Relaxed structures: Ti3Co3GeSi2

A uniaxial stress strained Ti3Co3GeSi2 along [1-100]. Positive strain is tensile. The atoms and the rest of the lattice relaxed, so that the only stress is the imposed one.

Ti3Co3GeSi2 (P-6), relaxed in LDA (Quantum ESPRESSO):
{"group": "P-6", "cell": {"a": 5.962, "c": 3.633}, "sites": [["Co", "3j", 0.4313, 0.3418, 0], ["Ge", "1a", 0, 0, 0], ["Si", "1c", "1/3", "2/3", 0], ["Si", "1f", "2/3", "1/3", 0.5], ["Ti", "3k", 0.0994, 0.3388, 0.5]]}

Ti3Co3GeSi2 (P-6), -2.4% uniaxial strain along [1-100], relaxed in LDA (Quantum ESPRESSO):
{"group": "Pm", "cell": {"a": 5.863, "b": 3.668, "c": 5.863, "beta": 118.53}, "sites": [["Co", "1a", 0.429, 0, 0.339], ["Co", "1a", 0.6554, 0, 0.0871], ["Co", "1a", 0.9072, 0, 0.5656], ["Ge", "1a", 0.9997, 0, 0.9995], ["Si", "1a", 0.3327, 0, 0.6668], ["Si", "1b", 0.6658, 0.5, 0.332], ["Ti", "1b", 0.1068, 0.5, 0.3414], ["Ti", "1b", 0.2398, 0.5, 0.9019], ["Ti", "1b", 0.6637, 0.5, 0.7668]]}

Ti3Co3GeSi2 (P-6), -1.2% uniaxial strain along [1-100], relaxed in LDA (Quantum ESPRESSO):
{"group": "Pm", "cell": {"a": 5.912, "b": 3.651, "c": 5.912, "beta": 119.28}, "sites": [["Co", "1a", 0.4302, 0, 0.3404], ["Co", "1a", 0.6568, 0, 0.0883], ["Co", "1a", 0.9088, 0, 0.5671], ["Ge", "1a", 0.9997, 0, 0.9997], ["Si", "1a", 0.333, 0, 0.6666], ["Si", "1b", 0.6663, 0.5, 0.3327], ["Ti", "1b", 0.1032, 0.5, 0.3401], ["Ti", "1b", 0.2396, 0.5, 0.9012], ["Ti", "1b", 0.6624, 0.5, 0.7638]]}

Ti3Co3GeSi2 (P-6), +1.2% uniaxial strain along [1-100], relaxed in LDA (Quantum ESPRESSO):
{"group": "Pm", "cell": {"a": 5.951, "b": 3.614, "c": 6.013, "beta": 119.66}, "sites": [["Co", "1a", 0.0905, 0, 0.4311], ["Co", "1a", 0.3434, 0, 0.911], ["Co", "1a", 0.5701, 0, 0.658], ["Ge", "1a", 0.0003, 0, 0.9999], ["Si", "1a", 0.6668, 0, 0.3331], ["Si", "1b", 0.3339, 0.5, 0.6669], ["Ti", "1b", 0.3375, 0.5, 0.2419], ["Ti", "1b", 0.7575, 0.5, 0.0974], ["Ti", "1b", 0.9, 0.5, 0.6608]]}

Ti3Co3GeSi2 (P-6), +2.4% uniaxial strain along [1-100], relaxed in LDA (Quantum ESPRESSO):
{"group": "Pm", "cell": {"a": 5.941, "b": 3.594, "c": 6.064, "beta": 119.32}, "sites": [["Co", "1a", 0.0915, 0, 0.4307], ["Co", "1a", 0.345, 0, 0.9115], ["Co", "1a", 0.5716, 0, 0.6578], ["Ge", "1a", 0.0006, 0, 0.9997], ["Si", "1a", 0.6671, 0, 0.333], ["Si", "1b", 0.3343, 0.5, 0.6672], ["Ti", "1b", 0.3363, 0.5, 0.2445], ["Ti", "1b", 0.7542, 0.5, 0.0952], ["Ti", "1b", 0.8994, 0.5, 0.6604]]}

Ti3Co3GeSi2 (P-6), +2.4% uniaxial strain along [1-100], other dimensions held, relaxed in LDA (Quantum ESPRESSO):
{"group": "Pm", "cell": {"a": 5.962, "b": 3.633, "c": 6.07, "beta": 119.42}, "sites": [["Co", "1a", 0.0915, 0, 0.4311], ["Co", "1a", 0.3447, 0, 0.9111], ["Co", "1a", 0.5709, 0, 0.6577], ["Ge", "1a", 0.0006, 0, 0.9998], ["Si", "1a", 0.667, 0, 0.333], ["Si", "1b", 0.3342, 0.5, 0.6671], ["Ti", "1b", 0.3368, 0.5, 0.2429], ["Ti", "1b", 0.756, 0.5, 0.0969], ["Ti", "1b", 0.8984, 0.5, 0.6603]]}
